Relaxed structures: InGaSe2

Sheets with different numbers of (001) layers were taken from layered InGaSe2, stacked as in the bulk. Indices refer to the conventional cell of the ordered crystal (Pm). Each sheet stands free in vacuum, and its atoms and in-plane lattice relaxed.

InGaSe2 (Pm), relaxed in PBE+D3(BJ) (GPAW):
{"group": "Pm", "cell": {"a": 6.76, "b": 3.896, "c": 16.363, "beta": 90.0}, "sites": [["Ga", "1a", 0.6633, 0, 0.3344], ["Ga", "1b", 0.1627, 0.5, 0.3346], ["Ga", "1b", 0.8445, 0.5, 0.6724], ["Ga", "1b", 0.8445, 0.5, 0.8252], ["In", "1a", 0.331, 0, 0.6654], ["In", "1a", 0.331, 0, 0.8326], ["In", "1a", 0.6632, 0, 0.1748], ["In", "1b", 0.1626, 0.5, 0.1744], ["Se", "1a", 0.3305, 0, 0.4038], ["Se", "1a", 0.3306, 0, 0.0917], ["Se", "1a", 0.6885, 0, 0.6001], ["Se", "1a", 0.6887, 0, 0.8974], ["Se", "1b", 0.1502, 0.5, 0.9103], ["Se", "1b", 0.1504, 0.5, 0.5874], ["Se", "1b", 0.8291, 0.5, 0.0918], ["Se", "1b", 0.8292, 0.5, 0.4038]]}

A sheet of InGaSe2 (Pm), 1 layer, relaxed in PBE+D3(BJ) (GPAW):
8
Lattice="3.8966 0 0 0 6.7734 0 0 0 18.2872" pbc="T T F"
Se 1.948 1.018 6.478
Se 0 4.661 6.727
In 0 2.229 7.774
Ga 1.948 5.734 7.893
Ga 1.948 5.734 10.394
In 0 2.229 10.513
Se 0 4.661 11.56
Se 1.948 1.018 11.809

A sheet of InGaSe2 (Pm), 2 layers, relaxed in PBE+D3(BJ) (GPAW):
16
Lattice="3.8945 0 0 0 6.7557 0 0 0 26.4111" pbc="T T F"
Se 1.947 1.014 6.475
Se 0 4.647 6.714
In 0 2.223 7.77
Ga 1.947 5.712 7.887
Ga 1.947 5.711 10.387
In 0 2.232 10.507
Se 0 4.652 11.567
Se 1.947 1.016 11.789
Se 0 2.238 14.799
Se 1.947 5.601 14.802
Ga 1.947 1.102 15.932
Ga 0 4.484 15.947
In 1.947 1.102 18.551
In 0 4.481 18.563
Se 0 2.227 19.913
Se 1.947 5.612 19.918
